Relaxed structures from a DFT study of interstitial W in ZrSiO4 (I41/amd)

They can include metastable forms and reference structures, such as a clean host or a free molecule. Learned potentials proposed many of the starting structures, and made any amorphous part.

A periodic cell (O64Si16WZr16, charge +4), relaxed in r2SCAN:
97
Lattice="6.6226 -6.6226 5.988 6.6226 6.6226 5.988 -6.6226 -6.6226 5.988" pbc="T T T"
O 1.178 -1.509 2.548
O -1.259 -1.779 2.703
Si -0.014 -1.625 3.741
Zr 3.377 1.665 3.773
O 3.309 -0.461 4.113
O 3.313 -2.892 4.181
O 0.112 -2.857 4.778
O -0.009 -0.384 4.779
Zr 0.018 -4.962 5.218
Si 3.308 -1.646 5.246
O 4.462 -4.977 5.633
O -2.08 -4.865 5.564
O 2.063 1.629 5.558
O 2.058 -4.988 5.683
O 4.507 1.663 5.654
O -4.571 -5.074 5.881
O 2.095 -1.642 6.32
O 4.54 -1.641 6.297
Si -3.125 -4.86 6.737
Zr 6.638 -1.636 6.749
Si 3.251 1.646 6.691
Zr 6.367 4.708 6.743
Si 3.27 -4.977 6.756
Zr 0.023 -1.656 6.762
W -5.136 -6.573 7.055
O -0.051 -6.172 7.142
O 6.471 -3.728 7.101
O -0.032 -3.726 7.175
O 6.614 0.385 7.156
O 6.674 2.769 7.153
O 6.208 -6.173 7.253
O -3.193 -6.278 7.649
O 3.331 -6.189 7.834
O 3.318 -3.757 7.816
O 3.265 0.44 7.78
O 3.238 2.864 7.772
O -3.169 -3.76 7.868
Si -0.005 -4.963 8.223
Si 6.41 -4.842 8.238
Zr 3.333 -1.666 8.215
Si 6.622 1.571 8.239
Zr -3.138 -8.435 8.32
Zr 3.269 -8.278 8.259
O 7.855 -1.693 8.649
O -1.171 -8.293 8.683
O 1.236 -8.23 8.652
O 7.938 -5.287 8.708
O 5.411 -1.689 8.669
O 1.257 -1.626 8.708
O -1.19 -1.532 8.755
O -1.228 -5.024 9.307
O 1.205 -4.97 9.302
O 5.389 1.647 9.266
O 7.823 1.597 9.32
O 5.42 -4.834 9.454
Zr 3.34 1.658 9.624
Si 0.055 -8.25 9.739
Si 6.643 -1.681 9.733
Zr 9.864 1.605 9.748
Zr 3.263 -4.985 9.754
Si 0.059 -1.616 9.794
O 3.244 -9.539 10.171
O 3.339 -7.08 10.173
O 3.313 -2.892 10.157
O 9.876 -2.901 10.155
O 9.902 -0.452 10.162
O 3.398 -0.408 10.183
O 0.045 -9.483 10.784
O 0.023 -7.057 10.815
O -0.048 -2.891 10.806
O 6.713 -2.921 10.791
O 6.602 -0.455 10.8
O 0.166 -0.438 11.016
Zr -0.176 -11.47 11.136
Si 3.329 -8.307 11.241
Zr -0.001 -5.015 11.211
Si 3.463 -1.674 11.18
Si 9.851 -1.676 11.213
Zr 6.534 -4.959 11.359
O 2.066 -4.993 11.644
O 4.494 -4.972 11.716
O 2.117 -8.325 12.324
O 4.563 -8.31 12.308
O 4.593 -1.783 12.318
O 11.052 -1.697 12.299
O 2.182 -1.587 12.265
O 8.675 -1.634 12.308
Si 3.253 -5 12.743
Zr 6.661 -1.636 12.714
O 6.631 -6.183 13.173
O 6.639 -3.747 13.194
O 3.271 -6.201 13.821
O 3.222 -3.775 13.817
Zr 3.338 -8.256 14.235
Si 6.631 -4.975 14.251
O 5.369 -4.963 15.288
O 7.809 -4.996 15.371

A periodic cell (O64Si16WZr16, charge +4, atomic moments summing to 1.9 μB), relaxed in r2SCAN:
97
Lattice="6.6226 -6.6226 5.988 6.6226 6.6226 5.988 -6.6226 -6.6226 5.988" pbc="T T T"
W 1.64 0.083 1.485
O -1.241 -1.766 2.639
O 1.211 -1.509 2.649
Si -0.063 -1.648 3.745
Zr 3.432 1.682 3.787
O 3.33 -0.465 4.117
O 3.344 -2.908 4.192
O 0.053 -2.878 4.772
O -0.052 -0.403 4.778
Zr 0.026 -4.982 5.199
Si 3.305 -1.651 5.247
O -2.088 -4.857 5.512
O 4.471 -5.003 5.636
O 2.076 1.619 5.556
O 2.063 -4.993 5.669
O 4.526 1.662 5.655
O -4.595 -5.186 6.067
O 2.076 -1.659 6.297
O 4.526 -1.638 6.307
Zr 6.365 4.769 6.616
Si 3.272 -4.984 6.747
Si -3.072 -4.863 6.73
Zr -0.008 -1.676 6.735
Zr 6.609 -1.646 6.743
Si 3.26 1.636 6.683
O -0.048 -6.199 7.136
O -0.03 -3.762 7.142
O 6.45 -3.747 7.105
O 6.633 0.412 7.133
O 6.675 2.833 7.13
O 6.277 -6.207 7.227
O -2.996 -6.21 7.725
O 3.33 -6.2 7.818
O 3.315 -3.764 7.812
O -3.167 -3.748 7.85
O 3.266 0.428 7.767
O 3.251 2.858 7.756
Zr 3.267 -8.282 8.241
Si 0.011 -4.982 8.206
Si 6.354 -4.862 8.224
Zr 3.293 -1.677 8.219
Si 6.639 1.613 8.206
Zr -3.082 -8.478 8.339
O 1.245 -8.264 8.645
O 7.818 -1.705 8.637
O -1.241 -1.637 8.647
O -1.139 -8.335 8.677
O 1.209 -1.656 8.657
O 5.374 -1.692 8.667
O 7.88 -5.187 8.882
O 5.401 1.644 9.232
O -1.189 -5.003 9.317
O 1.22 -4.993 9.285
O 7.833 1.625 9.3
O 5.372 -4.858 9.443
Zr 3.358 1.649 9.594
Si -0.02 -1.651 9.707
Si 6.606 -1.691 9.724
Zr 9.886 1.591 9.745
Si 0.08 -8.302 9.751
Zr 3.257 -4.982 9.754
O 3.235 -9.548 10.15
O 9.859 -2.905 10.141
O 9.886 -0.462 10.139
O 3.318 -7.086 10.152
O 3.23 -2.879 10.181
O 3.34 -0.403 10.178
O 0.047 -9.528 10.799
O 0.021 -7.085 10.803
O -0.06 -2.908 10.761
O 6.674 -2.926 10.79
O -0.047 -0.466 10.838
O 6.586 -0.464 10.791
Zr -0.15 -11.564 11.167
Si 3.3 -8.314 11.217
Zr 0.019 -5.03 11.197
Si 9.825 -1.679 11.191
Si 3.35 -1.65 11.209
Zr 6.547 -4.973 11.348
O 2.073 -4.997 11.641
O 4.504 -4.977 11.711
O 2.09 -8.331 12.305
O 4.533 -8.313 12.274
O 4.526 -1.769 12.317
O 11.044 -1.714 12.265
O 8.66 -1.642 12.296
O 2.075 -1.511 12.303
Si 3.266 -5.011 12.736
Zr 6.639 -1.658 12.701
O 6.638 -6.194 13.175
O 6.654 -3.764 13.186
O 3.273 -6.212 13.809
O 3.229 -3.791 13.813
Zr 3.298 -8.268 14.199
Si 6.645 -4.986 14.259
O 5.38 -4.96 15.287
O 7.829 -5.005 15.386

A periodic cell (O64Si16WZr16, charge +2, atomic moments summing to 1.9 μB), relaxed in r2SCAN:
97
Lattice="6.6226 -6.6226 5.988 6.6226 6.6226 5.988 -6.6226 -6.6226 5.988" pbc="T T T"
W 1.647 0.074 1.493
O -1.25 -1.762 2.68
O 1.214 -1.626 2.689
Si -0.046 -1.67 3.757
Zr 3.397 1.68 3.774
O 3.323 -0.442 4.135
O 3.333 -2.892 4.192
O 0.042 -2.885 4.813
O -0.044 -0.415 4.786
Zr 0.033 -4.98 5.207
Si 3.306 -1.647 5.241
O -2.065 -4.838 5.537
O 4.489 -4.975 5.631
O 2.076 1.629 5.588
O 2.077 -4.987 5.666
O 4.521 1.66 5.658
O -4.56 -5.086 5.966
O 2.08 -1.644 6.303
O 4.527 -1.634 6.307
Si 3.291 -4.976 6.738
Si -3.103 -4.858 6.728
Zr -0.008 -1.667 6.741
Zr 6.617 -1.641 6.729
Si 3.273 1.644 6.7
Zr 6.478 4.843 6.683
O -0.029 -6.186 7.142
O 6.474 -3.734 7.109
O 6.63 0.411 7.145
O 6.654 2.826 7.133
O 6.228 -6.192 7.249
O -0.015 -3.753 7.161
O -2.933 -6.193 7.713
O 3.325 -6.186 7.819
O 3.311 -3.755 7.802
O 3.28 0.432 7.782
O 3.257 2.859 7.778
O -3.178 -3.734 7.854
Zr 3.289 -8.281 8.234
Si 0.005 -4.976 8.223
Si 6.399 -4.858 8.234
Zr 3.303 -1.67 8.221
Si 6.635 1.622 8.214
Zr -3.183 -8.404 8.276
O 7.826 -1.688 8.642
O -1.157 -8.32 8.659
O 1.245 -8.256 8.652
O 5.385 -1.684 8.666
O -1.23 -1.634 8.656
O 1.216 -1.643 8.659
O 7.856 -5.085 8.998
O 5.4 1.642 9.249
O -1.193 -4.975 9.33
O 1.22 -4.988 9.294
O 7.837 1.627 9.303
O 5.361 -4.838 9.425
Zr 3.347 1.65 9.644
Si 0.049 -8.287 9.735
Si 6.615 -1.681 9.728
Si -0.009 -1.646 9.723
Zr 9.91 1.631 9.731
Zr 3.264 -4.98 9.756
O 3.253 -2.883 10.148
O 9.909 -0.449 10.149
O 3.239 -9.537 10.16
O 3.323 -7.077 10.157
O 9.877 -2.89 10.154
O 3.341 -0.415 10.176
O 0.041 -9.513 10.794
O 0.009 -7.071 10.801
O -0.037 -2.892 10.77
O 6.681 -2.915 10.79
O 6.595 -0.455 10.793
O -0.026 -0.441 10.828
Zr -0.1 -11.565 11.189
Si 3.303 -8.303 11.223
Zr 0.01 -4.99 11.215
Si 3.341 -1.669 11.205
Si 9.87 -1.665 11.215
Zr 6.568 -4.974 11.309
O 2.082 -4.995 11.648
O 4.518 -4.979 11.701
O 2.092 -8.312 12.308
O 4.534 -8.308 12.283
O 4.547 -1.762 12.281
O 11.075 -1.699 12.291
O 2.081 -1.625 12.273
O 8.673 -1.634 12.298
Si 3.284 -5.001 12.737
Zr 6.629 -1.659 12.717
O 6.638 -6.191 13.168
O 6.663 -3.762 13.173
O 3.288 -6.214 13.804
O 3.264 -3.797 13.818
Zr 3.303 -8.262 14.218
Si 6.645 -4.979 14.25
O 5.398 -4.964 15.293
O 7.842 -4.994 15.361

A periodic cell (O64Si16WZr16), relaxed in r2SCAN:
97
Lattice="6.6226 -6.6226 5.988 6.6226 6.6226 5.988 -6.6226 -6.6226 5.988" pbc="T T T"
O -1.27 -1.776 2.702
O 1.187 -1.582 2.698
Zr 3.337 1.637 3.719
Si -0.054 -1.664 3.756
O 3.291 -2.889 4.181
O 3.337 -0.438 4.155
O 0.046 -2.88 4.815
O -0.07 -0.422 4.801
Zr 0.055 -4.982 5.202
Si 3.303 -1.656 5.232
O 4.502 -4.954 5.634
O -2.002 -4.827 5.555
O 2.075 1.617 5.614
O 2.091 -4.991 5.668
O 4.516 1.646 5.653
O -4.438 -4.946 5.781
O 4.519 -1.654 6.306
O 2.081 -1.638 6.301
Si 3.311 -4.977 6.736
Si -3.093 -4.854 6.712
Zr -0.009 -1.672 6.734
Zr 6.614 -1.662 6.717
Si 3.283 1.639 6.706
Zr 6.538 4.906 6.692
O -0.005 -6.196 7.148
O 6.625 0.402 7.147
O 6.669 2.827 7.133
O 0.011 -3.758 7.164
O 6.474 -3.72 7.153
O 6.126 -6.199 7.323
W -4.993 -6.423 7.432
O -2.879 -6.179 7.681
O 3.303 -6.187 7.819
O 3.301 -3.752 7.799
O -3.185 -3.721 7.841
O 3.296 0.425 7.786
O 3.259 2.854 7.784
Zr -3.262 -8.34 8.245
Zr 3.294 -8.286 8.22
Si 0.001 -4.984 8.225
Zr 3.304 -1.665 8.218
Si 6.642 1.625 8.209
Si 6.411 -4.868 8.266
O -1.233 -1.685 8.629
O 7.824 -1.686 8.647
O -1.18 -8.331 8.66
O 1.234 -8.285 8.659
O 1.212 -1.651 8.659
O 5.385 -1.674 8.669
O 7.792 -4.993 9.154
O -1.199 -4.966 9.325
O 1.214 -4.997 9.299
O 5.41 1.644 9.252
O 7.848 1.618 9.299
O 5.331 -4.824 9.435
Si 0.025 -8.327 9.74
Si -0.025 -1.688 9.712
Si 6.614 -1.676 9.73
Zr 9.953 1.646 9.74
Zr 3.337 1.658 9.681
Zr 3.259 -4.978 9.754
O 3.256 -9.516 10.148
O 3.27 -2.88 10.135
O 3.312 -7.069 10.159
O 9.882 -2.9 10.154
O 9.912 -0.458 10.15
O 3.364 -0.418 10.157
O 0.045 -9.539 10.814
O -0.001 -7.09 10.795
O -0.018 -2.922 10.76
O 6.66 -2.898 10.805
O -0.109 -0.476 10.778
O 6.604 -0.451 10.793
Si 3.3 -8.296 11.22
Zr -0.011 -4.992 11.219
Si 3.348 -1.664 11.193
Si 9.881 -1.678 11.219
Zr 0.007 -11.678 11.303
Zr 6.585 -4.971 11.283
O 2.082 -4.999 11.647
O 4.516 -4.976 11.704
O 2.093 -1.615 12.229
O 2.095 -8.299 12.31
O 4.531 -8.303 12.276
O 4.553 -1.754 12.266
O 11.076 -1.699 12.302
O 8.669 -1.649 12.293
Si 3.282 -4.992 12.741
Zr 6.619 -1.669 12.737
O 6.629 -6.203 13.163
O 6.662 -3.777 13.176
O 3.295 -6.214 13.802
O 3.258 -3.786 13.813
Zr 3.297 -8.268 14.227
Si 6.639 -4.997 14.259
O 5.396 -4.993 15.289
O 7.853 -5.033 15.341

A periodic cell (O64Si16WZr16, charge -2), relaxed in r2SCAN:
97
Lattice="6.6226 -6.6226 5.988 6.6226 6.6226 5.988 -6.6226 -6.6226 5.988" pbc="T T T"
O 0.517 0.31 1.071
O -1.159 -1.618 2.629
O 1.293 -1.734 2.709
Si 0.05 -1.609 3.734
Zr 3.264 1.616 3.735
O 3.377 -2.909 4.173
O 3.346 -0.466 4.162
O -0.042 -2.845 4.791
O 0.004 -0.405 4.818
Zr -0.044 -4.941 5.208
Si 3.336 -1.68 5.236
O -4.472 -4.929 5.614
O 2.017 -4.845 5.556
O 4.549 1.628 5.649
O -2.078 -4.981 5.68
O 4.442 -5 5.744
O 2.119 1.637 5.69
O 4.531 -1.694 6.338
O 2.088 -1.648 6.264
Si -3.311 -4.994 6.737
Si 3.119 -4.861 6.712
Zr 0.01 -1.644 6.715
Si 3.352 1.629 6.737
Zr 6.749 4.888 6.652
Zr 6.635 -1.715 6.756
O 6.626 2.816 7.132
O 0.008 -6.175 7.154
O 0.009 -3.744 7.158
O 6.749 -3.741 7.216
O 6.59 0.374 7.171
W 5.017 -6.433 7.387
O 2.896 -6.186 7.675
O -3.288 -6.225 7.79
O -3.329 -3.78 7.809
O 3.15 -3.673 7.775
O 3.338 0.407 7.807
O 3.336 2.829 7.825
Zr -3.276 -8.319 8.22
Si 0.014 -4.966 8.247
Si 6.616 1.614 8.205
Zr 3.288 -8.325 8.267
Zr 3.329 -1.652 8.259
Si 6.413 -4.889 8.398
O -1.222 -1.712 8.648
O 1.229 -1.652 8.608
O -1.22 -8.303 8.675
O 1.196 -8.333 8.688
O 5.436 -1.661 8.713
O 7.872 -1.637 8.671
O -1.236 -4.987 9.284
O 1.222 -4.986 9.322
O 7.844 1.641 9.258
O 5.403 1.654 9.293
O 7.798 -5.01 9.363
Zr 3.557 -5.047 9.57
O 5.528 -4.221 9.658
Si 0.022 -1.708 9.686
Zr 3.301 1.641 9.73
Zr 9.929 1.625 9.696
Si -0.015 -8.344 9.763
Si 6.676 -1.637 9.77
O 3.293 -7.097 10.147
O 3.311 -2.889 10.115
O 9.91 -2.91 10.128
O 3.351 -9.528 10.177
O 9.936 -0.46 10.188
O 3.342 -0.449 10.177
O 0.068 -2.932 10.741
O 0.035 -0.49 10.733
O -0.017 -9.557 10.834
O -0.01 -7.115 10.816
O 6.639 -0.376 10.792
O 6.884 -2.747 10.945
Si 3.319 -8.296 11.23
Zr 0.05 -5.018 11.195
Si 3.392 -1.711 11.205
Si 9.942 -1.715 11.219
Zr 6.645 -4.881 11.289
Zr 0.04 -11.693 11.371
O 4.541 -5.088 11.679
O 2.055 -5.03 11.715
O 11.211 -1.794 12.22
O 2.105 -8.302 12.303
O 4.534 -8.286 12.304
O 2.211 -1.754 12.304
O 4.621 -1.699 12.266
O 8.772 -1.693 12.336
Si 3.306 -5.028 12.71
Zr 6.682 -1.629 12.763
O 6.617 -6.207 13.191
O 6.608 -3.76 13.209
O 3.307 -6.228 13.82
O 3.363 -3.799 13.789
Zr 3.316 -8.312 14.219
Si 6.612 -4.997 14.274
O 5.389 -5.025 15.337
O 7.861 -5.001 15.298

A periodic cell (O64Si16WZr16, charge -4), relaxed in r2SCAN:
97
Lattice="6.6226 -6.6226 5.988 6.6226 6.6226 5.988 -6.6226 -6.6226 5.988" pbc="T T T"
W 1.642 0.125 1.499
O -1.201 -1.671 2.63
O 1.253 -1.798 2.706
Zr 3.113 1.539 3.524
Si -0.003 -1.645 3.719
O 3.348 -2.936 4.231
O 3.345 -0.501 4.235
O -0.035 -2.866 4.811
O 0.022 -0.433 4.803
Zr -0.074 -4.961 5.244
Si 3.323 -1.709 5.284
O -2.163 -5.009 5.603
O 4.505 -4.973 5.616
O 2.059 -4.969 5.691
O 2.077 1.523 5.69
O 4.578 1.597 5.728
O 2.085 -1.719 6.327
O 4.527 -1.671 6.364
Si -3.562 -4.919 6.579
Zr 6.518 4.908 6.626
Si 3.326 -4.976 6.714
Zr -0.014 -1.658 6.703
Zr 6.62 -1.729 6.75
Si 3.316 1.594 6.709
O 6.156 -6.306 7.075
O 6.607 2.81 7.13
O 0.005 -6.197 7.171
O -0.049 -3.764 7.153
O 6.518 -3.723 7.249
O 6.662 0.375 7.183
O -3.225 -3.725 7.718
O 3.294 -6.198 7.789
O 3.348 -3.765 7.81
O 3.319 0.396 7.81
O 3.27 2.844 7.766
O -2.864 -6.296 7.878
Zr 3.342 -8.272 8.193
Si -0.026 -4.977 8.248
Si 6.639 1.62 8.221
Zr -3.225 -8.337 8.328
Zr 3.307 -1.66 8.257
Si 6.864 -4.912 8.389
O -1.231 -1.676 8.597
O 1.208 -1.72 8.63
O -1.131 -8.353 8.677
O 1.281 -8.333 8.701
O 7.816 -1.665 8.697
O 5.38 -1.625 8.688
O -1.207 -4.977 9.344
O 1.242 -4.971 9.27
O 5.407 1.646 9.277
O 7.839 1.659 9.313
O 5.463 -5.006 9.361
O 7.737 -4.215 9.646
Zr 3.373 -4.961 9.719
Si -0.027 -1.711 9.676
Zr 9.964 1.61 9.743
Zr 3.298 1.731 9.688
Si 0.056 -8.348 9.771
Si 6.585 -1.645 9.766
O 3.545 -9.378 10.011
O 9.966 -2.912 10.1
O 9.888 -0.475 10.15
O 3.289 -7.012 10.154
O 3.325 -2.865 10.151
O 3.268 -0.432 10.159
O -0.048 -2.939 10.727
O -0.047 -0.5 10.721
O -0.048 -9.536 10.848
O 0.03 -7.097 10.802
O 6.63 -0.389 10.797
O 6.372 -2.755 10.938
Si 3.331 -8.269 11.184
Zr -0.043 -5.012 11.204
Si 9.861 -1.725 11.179
Si 3.296 -1.643 11.242
O 2.187 -10.837 11.312
Zr 6.619 -4.894 11.27
Zr 0.189 -11.707 11.441
O 2.079 -4.964 11.638
O 4.511 -4.975 11.673
O 8.637 -1.711 12.249
O 2.1 -8.287 12.253
O 4.536 -8.251 12.262
O 2.046 -1.797 12.265
O 4.496 -1.668 12.328
O 11.047 -1.737 12.274
Si 3.28 -5.003 12.73
Zr 6.576 -1.648 12.759
O 6.601 -6.229 13.142
O 6.65 -3.775 13.185
O 3.256 -6.247 13.767
O 3.31 -3.81 13.819
Zr 3.298 -8.349 14.198
Si 6.602 -5.028 14.24
O 5.34 -5.024 15.218
O 7.839 -5.095 15.261

A periodic cell (O64Si16WZr16, charge +6), relaxed in r2SCAN:
97
Lattice="6.6226 -6.6226 5.988 6.6226 6.6226 5.988 -6.6226 -6.6226 5.988" pbc="T T T"
O 1.232 -1.857 2.592
O -1.218 -1.793 2.647
Si 0.097 -1.864 3.695
Zr 3.372 1.543 3.841
O 3.271 -2.924 4.175
O 3.262 -0.498 4.164
O -0.165 -0.292 4.262
O 0.047 -2.845 4.918
Si 3.267 -1.713 5.238
Zr 0.014 -5.008 5.254
O -4.559 -5.161 5.634
O 2.113 -5.075 5.707
O -2.097 -4.887 5.712
O 4.588 -4.889 5.676
O 2.088 1.564 5.685
O 4.525 1.551 5.686
O 4.494 -1.731 6.298
O 2.05 -1.632 6.306
Zr 6.548 -1.624 6.587
Zr 6.68 4.758 6.633
Si -3.349 -5.069 6.693
Si 3.353 -4.908 6.706
Si 3.303 1.538 6.75
Zr 0.04 -1.747 6.848
O 6.832 -3.723 7.043
O -0.044 -6.216 7.13
O 6.567 2.771 7.136
O 0.038 -3.786 7.206
O 6.665 0.355 7.203
O 6.431 -6.324 7.31
O -3.736 -3.739 7.69
O 3.655 -6.231 7.768
O 3.338 0.366 7.836
O 3.294 2.766 7.81
O -3.293 -6.165 7.866
O 3.205 -3.799 7.864
Zr 3.158 -8.523 8.138
Zr -3.286 -8.31 8.23
Si -0.038 -5.029 8.231
Si 7.908 -3.689 8.207
Zr 3.321 -1.659 8.233
Si 6.626 1.589 8.262
O -1.226 -8.31 8.618
O 1.212 -8.209 8.63
O 5.423 -1.688 8.597
W 5.344 -6.371 8.693
O 7.844 -2.07 8.695
O -1.183 -1.692 8.672
O 1.24 -1.647 8.686
O 1.175 -5.123 9.319
O -1.252 -4.954 9.299
O 5.279 -4.732 9.326
O 5.412 1.661 9.339
O 7.848 1.665 9.325
O 7.875 -4.758 9.38
Si -0.024 -8.295 9.682
Si 6.54 -1.687 9.741
Zr 3.319 1.617 9.746
Zr 9.942 1.652 9.741
Si 0.032 -1.671 9.76
Zr 3.085 -4.781 9.884
O 3.622 -7.011 10.038
O 3.253 -9.47 10.131
O 9.994 -2.932 10.085
O 9.94 -0.483 10.13
O 3.395 -0.423 10.141
O 3.285 -2.819 10.186
O 0.015 -9.518 10.729
O 6.686 -0.444 10.735
O -0.086 -7.081 10.767
O 0.065 -2.949 10.77
O 6.507 -2.869 10.845
O -0.022 -0.488 10.862
Zr 0.015 -11.593 11.147
Si 3.375 -8.236 11.191
Zr -0.047 -5.035 11.247
Si 9.957 -1.73 11.183
Si 3.327 -1.587 11.246
Zr 6.652 -4.864 11.304
O 4.513 -4.957 11.654
O 2.058 -4.95 11.707
O 2.129 -8.119 12.239
O 4.584 -8.285 12.293
O 11.149 -1.764 12.297
O 8.71 -1.745 12.254
O 2.1 -1.608 12.295
O 4.536 -1.619 12.309
Zr 6.589 -1.652 12.712
Si 3.325 -4.948 12.752
O 6.608 -6.224 13.056
O 6.662 -3.774 13.159
O 3.305 -6.171 13.819
O 3.339 -3.744 13.813
Zr 3.446 -8.155 14.197
Si 6.627 -5.038 14.194
O 5.412 -5.047 15.271
O 7.848 -5.038 15.266

A periodic cell (O64Si16WZr16, charge -3, atomic moments summing to 0.9 μB), relaxed in r2SCAN:
97
Lattice="6.6226 -6.6226 5.988 6.6226 6.6226 5.988 -6.6226 -6.6226 5.988" pbc="T T T"
W 1.645 0.104 1.495
O -1.193 -1.658 2.628
O 1.256 -1.807 2.71
Zr 3.201 1.588 3.615
Si -0.002 -1.647 3.726
O 3.349 -2.938 4.226
O 3.279 -0.497 4.238
O -0.043 -2.87 4.814
O 0.031 -0.433 4.805
Zr -0.095 -4.96 5.254
Si 3.309 -1.71 5.284
O -2.203 -5.001 5.629
O 4.494 -4.963 5.618
O 2.051 -4.974 5.687
O 2.071 1.539 5.708
O 4.538 1.595 5.666
O 2.081 -1.733 6.334
O 4.524 -1.667 6.351
Si -3.619 -4.888 6.578
Zr 6.512 4.866 6.632
Si 3.313 -4.973 6.716
Zr -0.015 -1.659 6.707
Zr 6.616 -1.726 6.747
Si 3.32 1.598 6.717
O 6.229 -6.327 6.982
O 6.569 2.789 7.133
O -0.006 -6.196 7.174
O -0.049 -3.763 7.153
O 6.549 -3.736 7.219
O 6.641 0.371 7.18
O -3.254 -3.737 7.745
O 3.304 -6.196 7.788
O 3.346 -3.764 7.809
O 3.338 0.399 7.809
O 3.3 2.848 7.767
O -2.934 -6.321 7.974
Zr 3.343 -8.271 8.2
Si -0.015 -4.973 8.246
Si 6.626 1.604 8.231
Zr -3.217 -8.379 8.326
Zr 3.31 -1.662 8.254
Si 6.918 -4.883 8.388
O -1.227 -1.668 8.61
O 1.215 -1.734 8.625
O -1.137 -8.339 8.672
O 1.278 -8.333 8.7
O 7.822 -1.664 8.698
O 5.387 -1.636 8.678
O -1.197 -4.965 9.343
O 1.247 -4.974 9.274
O 5.502 -4.999 9.335
O 5.403 1.635 9.297
O 7.838 1.656 9.305
O 7.791 -4.217 9.65
Zr 3.393 -4.96 9.709
Si -0.013 -1.711 9.677
Zr 9.945 1.606 9.741
Zr 3.295 1.728 9.693
Si 0.05 -8.335 9.762
Si 6.586 -1.643 9.765
O 3.538 -9.383 10.02
O 3.336 -2.868 10.148
O 10.001 -2.902 10.116
O 3.297 -7.012 10.152
O 9.888 -0.468 10.152
O 3.262 -0.432 10.157
O -0.053 -2.94 10.734
O 0.02 -0.497 10.72
O -0.082 -9.527 10.833
O 0.03 -7.091 10.799
O 6.622 -0.389 10.799
O 6.378 -2.76 10.931
Si 3.331 -8.266 11.186
Zr -0.024 -5.016 11.206
Si 9.868 -1.712 11.189
Si 3.296 -1.646 11.235
Zr 0.099 -11.659 11.35
O 2.13 -10.844 11.303
Zr 6.62 -4.895 11.261
O 2.081 -4.966 11.646
O 4.515 -4.986 11.654
O 2.095 -8.287 12.251
O 4.531 -8.26 12.271
O 2.039 -1.805 12.254
O 4.488 -1.655 12.333
O 8.64 -1.711 12.251
O 11.055 -1.719 12.279
Si 3.293 -5.018 12.72
Zr 6.575 -1.648 12.751
O 6.582 -6.224 13.141
O 6.62 -3.773 13.184
O 3.275 -6.252 13.77
O 3.347 -3.832 13.817
Zr 3.303 -8.347 14.2
Si 6.598 -5.024 14.233
O 7.847 -5.082 15.242
O 5.38 -5.027 15.283

A periodic cell (O64Si16WZr16, charge -1, atomic moments summing to 0.9 μB), relaxed in r2SCAN:
97
Lattice="6.6226 -6.6226 5.988 6.6226 6.6226 5.988 -6.6226 -6.6226 5.988" pbc="T T T"
W 1.707 0.185 1.62
O -1.192 -1.68 2.643
O 1.24 -1.802 2.729
Zr 3.362 1.575 3.636
Si -0.017 -1.709 3.757
O 3.366 -2.92 4.241
O 3.323 -0.481 4.244
O -0.012 -0.446 4.78
O -0.036 -2.899 4.851
Zr -0.058 -4.997 5.254
Si 3.318 -1.696 5.299
O -2.145 -4.996 5.618
O 2.053 1.611 5.623
O 2.062 -4.975 5.687
O 4.512 -4.957 5.665
O 4.522 1.635 5.657
O 2.075 -1.698 6.336
O 4.529 -1.649 6.372
Si -3.5 -4.893 6.583
Si 3.298 -4.949 6.741
Zr 6.626 -1.635 6.725
Si 3.277 1.638 6.69
Zr 6.567 4.923 6.714
Zr -0.011 -1.678 6.753
O 0.012 -6.207 7.187
O -0.029 -3.764 7.17
O 6.496 -3.691 7.171
O 6.626 0.421 7.172
O 6.617 2.842 7.152
O 6.2 -6.169 7.289
O 3.304 -6.16 7.827
O -3.25 -3.753 7.777
O 3.297 -3.73 7.828
O 3.291 0.429 7.774
O 3.28 2.878 7.75
O -2.799 -6.287 7.925
Zr 3.348 -8.241 8.207
Si -0.012 -4.977 8.243
Si 6.64 1.642 8.242
Zr -3.179 -8.345 8.345
Si 6.381 -4.852 8.257
Zr 3.302 -1.63 8.266
O 7.829 -1.676 8.637
O -1.109 -8.347 8.662
O 1.295 -8.303 8.698
O -1.225 -1.658 8.679
O 5.388 -1.659 8.709
O 1.208 -1.641 8.663
O 7.75 -5.024 9.171
O 1.217 -4.97 9.307
O 5.413 1.649 9.294
O 7.843 1.642 9.324
O -1.172 -4.902 9.367
O 5.309 -4.815 9.425
Si 6.634 -1.673 9.742
Si 0 -1.649 9.742
Zr 3.315 1.75 9.664
Si 0.07 -8.304 9.757
Zr 3.242 -4.932 9.781
Zr 9.95 1.618 9.767
O 3.527 -9.374 10.034
O 9.9 -2.915 10.131
O 3.315 -6.99 10.179
O 3.238 -2.833 10.197
O 9.907 -0.472 10.153
O 3.301 -0.386 10.175
O -0.027 -9.497 10.833
O 0.022 -7.057 10.799
O 0.025 -2.878 10.802
O 6.689 -2.906 10.799
O 6.637 -0.458 10.816
O 0.006 -0.447 10.835
Si 3.346 -8.252 11.2
Zr -0.023 -4.966 11.237
Si 9.901 -1.702 11.204
Si 3.353 -1.6 11.25
Zr 0.121 -11.606 11.303
O 2.174 -10.923 11.32
Zr 6.589 -4.985 11.28
O 2.07 -4.953 11.685
O 4.512 -4.97 11.702
O 2.103 -8.287 12.254
O 4.54 -8.266 12.301
O 4.591 -1.728 12.276
O 8.699 -1.666 12.294
O 11.117 -1.691 12.274
O 2.141 -1.566 12.364
Zr 6.643 -1.677 12.744
Si 3.291 -4.996 12.763
O 6.576 -6.214 13.133
O 6.633 -3.782 13.162
O 3.276 -6.234 13.801
O 3.316 -3.798 13.844
Zr 3.31 -8.323 14.209
Si 6.597 -5.012 14.234
O 7.839 -5.064 15.253
O 5.39 -5.015 15.301
